Relaxed structures: Hf4NbC5

In Hf4NbC5, one Nb atom in 4 was replaced by Mo or W. All runs used one cell of 40 atoms, in which the atoms and the lattice relaxed.

Hf4NbC5 (I4/m), relaxed in r2SCAN+SOC:
{"group": "I4/m", "cell": {"a": 7.274, "c": 4.604}, "sites": [["C", "2b", 0, 0, 0.5], ["C", "8h", 0.0993, 0.2964, 0], ["Hf", "8h", 0.0996, 0.2996, 0.5], ["Nb", "2a", 0, 0, 0]]}

Mo substituting for Nb in Hf4NbC5 (I4/m), 1 in 4, relaxed in r2SCAN:
{"group": "I4/m", "cell": {"a": 10.277, "c": 9.196}, "sites": [["C", "4c", 0, 0.5, 0], ["C", "4e", 0, 0, 0.2492], ["C", "8h", 0.0983, 0.803, 0], ["C", "8h", 0.0985, 0.8018, 0.5], ["C", "16i", 0.0985, 0.3017, 0.2496], ["Hf", "8h", 0.1, 0.2999, 0], ["Hf", "8h", 0.1011, 0.301, 0.5], ["Hf", "16i", 0.0995, 0.8009, 0.2496], ["Mo", "2a", 0, 0, 0], ["Nb", "2b", 0, 0, 0.5], ["Nb", "4d", 0, 0.5, 0.25]]}

Mo substituting for Nb in Hf4NbC5 (I4/m), 1 in 4, relaxed in PBEsol:
{"group": "I4/m", "cell": {"a": 10.205, "c": 9.132}, "sites": [["C", "4c", 0, 0.5, 0], ["C", "4e", 0, 0, 0.2488], ["C", "8h", 0.098, 0.8035, 0], ["C", "8h", 0.0984, 0.8018, 0.5], ["C", "16i", 0.0986, 0.3017, 0.2496], ["Hf", "8h", 0.1001, 0.3002, 0], ["Hf", "8h", 0.1012, 0.3011, 0.5], ["Hf", "16i", 0.0996, 0.8009, 0.2497], ["Mo", "2a", 0, 0, 0], ["Nb", "2b", 0, 0, 0.5], ["Nb", "4d", 0, 0.5, 0.25]]}

Mo substituting for Nb in Hf4NbC5 (I4/m), 1 in 4, relaxed in r2SCAN+SOC:
{"group": "I4/m", "cell": {"a": 10.271, "c": 9.19}, "sites": [["C", "4c", 0, 0.5, 0], ["C", "4e", 0, 0, 0.2492], ["C", "8h", 0.0984, 0.803, 0], ["C", "8h", 0.0986, 0.8017, 0.5], ["C", "16i", 0.0986, 0.3016, 0.2496], ["Hf", "8h", 0.1001, 0.2999, 0], ["Hf", "8h", 0.1012, 0.301, 0.5], ["Hf", "16i", 0.0995, 0.8009, 0.2497], ["Mo", "2a", 0, 0, 0], ["Nb", "2b", 0, 0, 0.5], ["Nb", "4d", 0, 0.5, 0.25]]}

Mo substituting for Nb in Hf4NbC5 (I4/m), 1 in 4, relaxed in HSE06:
{"group": "I4/m", "cell": {"a": 10.26, "c": 9.182}, "sites": [["C", "4c", 0, 0.5, 0], ["C", "4e", 0, 0, 0.249], ["C", "8h", 0.098, 0.8039, 0], ["C", "8h", 0.0983, 0.8025, 0.5], ["C", "16i", 0.0983, 0.3024, 0.2496], ["Hf", "8h", 0.1, 0.3, 0], ["Hf", "8h", 0.1013, 0.3011, 0.5], ["Hf", "16i", 0.0995, 0.801, 0.2497], ["Mo", "2a", 0, 0, 0], ["Nb", "2b", 0, 0, 0.5], ["Nb", "4d", 0, 0.5, 0.25]]}

Mo substituting for Nb in Hf4NbC5 (I4/m), 1 in 4, relaxed in HISS:
{"group": "I4/m", "cell": {"a": 10.238, "c": 9.159}, "sites": [["C", "4c", 0, 0.5, 0], ["C", "4e", 0, 0, 0.249], ["C", "8h", 0.098, 0.804, 0], ["C", "8h", 0.0982, 0.8027, 0.5], ["C", "16i", 0.0982, 0.3027, 0.2496], ["Hf", "8h", 0.1, 0.2999, 0], ["Hf", "8h", 0.1013, 0.3011, 0.5], ["Hf", "16i", 0.0995, 0.801, 0.2496], ["Mo", "2a", 0, 0, 0], ["Nb", "2b", 0, 0, 0.5], ["Nb", "4d", 0, 0.5, 0.25]]}

W substituting for Nb in Hf4NbC5 (I4/m), 1 in 4, relaxed in r2SCAN:
{"group": "I4/m", "cell": {"a": 10.274, "c": 9.194}, "sites": [["C", "4c", 0, 0.5, 0], ["C", "4e", 0, 0, 0.2464], ["C", "8h", 0.0972, 0.8049, 0], ["C", "8h", 0.0984, 0.8018, 0.5], ["C", "16i", 0.0988, 0.3017, 0.2498], ["Hf", "8h", 0.1, 0.3004, 0], ["Hf", "8h", 0.1011, 0.3009, 0.5], ["Hf", "16i", 0.0997, 0.8006, 0.25], ["Nb", "2b", 0, 0, 0.5], ["Nb", "4d", 0, 0.5, 0.25], ["W", "2a", 0, 0, 0]]}

W substituting for Nb in Hf4NbC5 (I4/m), 1 in 4, relaxed in PBEsol:
{"group": "I4/m", "cell": {"a": 10.203, "c": 9.13}, "sites": [["C", "4c", 0, 0.5, 0], ["C", "4e", 0, 0, 0.2467], ["C", "8h", 0.0972, 0.805, 0], ["C", "8h", 0.0983, 0.8018, 0.5], ["C", "16i", 0.0988, 0.3018, 0.2498], ["Hf", "8h", 0.1001, 0.3005, 0], ["Hf", "8h", 0.1012, 0.301, 0.5], ["Hf", "16i", 0.0998, 0.8007, 0.25], ["Nb", "2b", 0, 0, 0.5], ["Nb", "4d", 0, 0.5, 0.25], ["W", "2a", 0, 0, 0]]}

W substituting for Nb in Hf4NbC5 (I4/m), 1 in 4, relaxed in r2SCAN+SOC:
{"group": "I4/m", "cell": {"a": 10.268, "c": 9.187}, "sites": [["C", "4c", 0, 0.5, 0], ["C", "4e", 0, 0, 0.2465], ["C", "8h", 0.0972, 0.8049, 0], ["C", "8h", 0.0984, 0.8017, 0.5], ["C", "16i", 0.0988, 0.3017, 0.2498], ["Hf", "8h", 0.1001, 0.3004, 0], ["Hf", "8h", 0.1011, 0.3009, 0.5], ["Hf", "16i", 0.0997, 0.8007, 0.25], ["Nb", "2b", 0, 0, 0.5], ["Nb", "4d", 0, 0.5, 0.25], ["W", "2a", 0, 0, 0]]}

W substituting for Nb in Hf4NbC5 (I4/m), 1 in 4, relaxed in HSE06:
{"group": "I4/m", "cell": {"a": 10.259, "c": 9.181}, "sites": [["C", "4c", 0, 0.5, 0], ["C", "4e", 0, 0, 0.2465], ["C", "8h", 0.097, 0.8055, 0], ["C", "8h", 0.0981, 0.8025, 0.5], ["C", "16i", 0.0985, 0.3024, 0.2497], ["Hf", "8h", 0.1001, 0.3005, 0], ["Hf", "8h", 0.1011, 0.301, 0.5], ["Hf", "16i", 0.0998, 0.8007, 0.25], ["Nb", "2b", 0, 0, 0.5], ["Nb", "4d", 0, 0.5, 0.25], ["W", "2a", 0, 0, 0]]}

W substituting for Nb in Hf4NbC5 (I4/m), 1 in 4, relaxed in HISS:
{"group": "I4/m", "cell": {"a": 10.236, "c": 9.158}, "sites": [["C", "4c", 0, 0.5, 0], ["C", "4e", 0, 0, 0.2463], ["C", "8h", 0.0969, 0.8058, 0], ["C", "8h", 0.0981, 0.8028, 0.5], ["C", "16i", 0.0985, 0.3027, 0.2498], ["Hf", "8h", 0.1, 0.3004, 0], ["Hf", "8h", 0.1011, 0.301, 0.5], ["Hf", "16i", 0.0998, 0.8007, 0.25], ["Nb", "2b", 0, 0, 0.5], ["Nb", "4d", 0, 0.5, 0.25], ["W", "2a", 0, 0, 0]]}
